Relaxed structures: Ti2Pt2InBi

Films of Ti2Pt2InBi with (110) faces were cut to different thicknesses. Each has the bulk's composition, and bare surfaces. The in-plane lattice was held at the bulk's, and all atoms relaxed.

Ti2Pt2InBi (I-42d), relaxed in PBEsol:
{"group": "I-42d", "cell": {"a": 6.223, "c": 12.484}, "sites": [["Bi", "4b", 0, 0, 0.5], ["In", "4a", 0, 0, 0], ["Pt", "8d", 0.2444, 0.75, 0.125], ["Ti", "8c", 0, 0, 0.244]]}

The (110) surface of Ti2Pt2InBi (I-42d), 4.4 Å film, relaxed in r2SCAN:
12
Lattice="7.6832 -0.0027 0 -2.5838 7.2357 0 0 0 15.2492" pbc="T T F"
Bi 3.866 0.029 6.066
In 6.374 3.586 6.312
Pt 1.337 4.454 6.623
Pt 6.509 0.84 6.797
Ti 1.201 1.899 6.809
Ti 3.713 5.462 6.963
Ti -0.129 5.463 8.286
Ti 5.042 1.897 8.44
Pt 2.668 0.842 8.452
Pt 5.178 4.453 8.627
In 2.532 3.588 8.937
Bi 0.024 0.03 9.184

The (110) surface of Ti2Pt2InBi (I-42d), 4.4 Å film, relaxed in PBEsol:
12
Lattice="7.6371 0 0 -2.5657 7.1932 0 0 0 15.2492" pbc="T T F"
Bi 3.818 0.041 6.059
In -1.262 3.547 6.333
Pt 1.339 4.422 6.636
Pt 6.473 0.838 6.78
Ti 1.202 1.858 6.791
Ti 3.66 5.479 7.012
Ti -0.158 5.479 8.237
Pt 2.654 0.838 8.469
Ti 5.02 1.858 8.459
Pt 5.158 4.422 8.613
In 2.556 3.547 8.916
Bi -0.001 0.041 9.19

The (110) surface of Ti2Pt2InBi (I-42d), 6.6 Å film, relaxed in r2SCAN:
18
Lattice="7.6832 -0.0027 0 -2.5838 7.2357 0 0 0 17.4495" pbc="T T F"
Bi 3.716 0.117 6.2
In -1.21 3.576 6.436
Pt 6.428 0.909 6.664
Ti 1.236 1.892 6.659
Pt 1.3 4.503 6.657
Ti 3.601 5.556 6.846
Ti 5.144 1.787 8.725
In 2.668 3.533 8.725
Pt 5.175 4.423 8.664
Ti 0.104 5.341 8.725
Bi -2.442 7.135 8.725
Pt 2.672 0.873 8.785
Ti 1.076 1.974 10.604
Pt 6.403 0.874 10.785
Pt 1.295 4.496 10.793
Ti 3.733 5.433 10.791
In 1.325 7.172 11.013
Bi 6.237 3.693 11.25

The (110) surface of Ti2Pt2InBi (I-42d), 6.6 Å film, relaxed in PBEsol:
18
Lattice="7.6371 0 0 -2.5657 7.1932 0 0 0 17.4495" pbc="T T F"
Bi 3.69 0.113 6.204
In -1.219 3.569 6.437
Pt 6.384 0.905 6.662
Ti 1.218 1.882 6.696
Pt 1.296 4.48 6.655
Ti 3.592 5.522 6.868
Ti 5.123 1.772 8.725
In 2.653 3.514 8.725
Pt 5.156 4.389 8.675
Ti 0.112 5.305 8.725
Bi -2.423 7.092 8.725
Pt 2.67 0.863 8.774
Ti 1.077 1.955 10.582
Pt 6.364 0.876 10.787
Pt 1.287 4.468 10.795
Ti 3.708 5.414 10.754
In 1.3 7.143 11.012
Bi 6.205 3.679 11.246

The (110) surface of Ti2Pt2InBi (I-42d), 8.8 Å film, relaxed in r2SCAN:
24
Lattice="7.6832 -0.0027 0 -2.5838 7.2357 0 0 0 19.6498" pbc="T T F"
Bi 3.722 0.1 6.126
In -1.214 3.563 6.47
Ti 1.206 1.889 6.63
Pt 6.422 0.875 6.739
Pt 1.307 4.507 6.677
Ti 3.636 5.528 6.787
Pt 5.082 4.486 8.615
Pt 2.638 0.882 8.656
Ti 5.045 1.781 8.658
Ti 0.106 5.429 8.657
In 2.583 3.551 8.81
Bi -2.487 7.193 8.868
Bi -1.195 3.575 10.782
In 1.291 7.168 10.839
Pt 6.374 0.868 11.035
Ti 1.398 1.811 10.993
Pt 1.346 4.499 10.994
Ti 3.754 5.399 10.992
Ti 4.928 1.91 12.863
Pt 5.131 4.492 12.911
Pt 2.599 0.889 12.973
Ti -0.086 5.507 13.02
In -2.506 7.181 13.18
Bi 2.43 3.718 13.524

The (110) surface of Ti2Pt2InBi (I-42d), 8.8 Å film, relaxed in PBEsol:
24
Lattice="7.6371 0 0 -2.5657 7.1932 0 0 0 19.6498" pbc="T T F"
Bi 3.7 0.099 6.142
In -1.216 3.549 6.486
Pt 6.379 0.877 6.739
Ti 1.199 1.876 6.66
Pt 1.293 4.482 6.684
Ti 3.609 5.498 6.82
Pt 5.06 4.461 8.631
Pt 2.632 0.872 8.653
Ti 5.028 1.776 8.676
Ti 0.106 5.39 8.673
In 2.568 3.53 8.816
Bi -2.467 7.154 8.862
Bi -1.184 3.558 10.788
In 1.286 7.126 10.834
Pt 6.343 0.864 11.019
Ti 1.389 1.793 10.977
Pt 1.35 4.468 10.996
Ti 3.745 5.372 10.974
Ti 4.892 1.902 12.83
Pt 5.096 4.473 12.911
Pt 2.576 0.886 12.966
Ti -0.084 5.473 12.99
In -2.499 7.146 13.164
Bi 2.417 3.696 13.508
